Relaxed structures: MnS

In MnS, every S atom was replaced by O, Se or Te. Each began in the structure of MnS, and the atoms and the lattice relaxed within its symmetry.

MnS (R-3m), spin-polarized, relaxed in vdW-DF-cx (SIESTA):
{"group": "R-3m", "cell": {"a": 3.585, "c": 8.713}, "sites": [["Mn", "3a", 0, 0, 0], ["S", "3b", 0, 0, 0.5]]}

MnTe (R-3m), spin-polarized, relaxed in vdW-DF-cx (SIESTA):
{"group": "R-3m", "cell": {"a": 4.023, "c": 9.985}, "sites": [["Mn", "3a", 0, 0, 0], ["Te", "3b", 0, 0, 0.5]]}
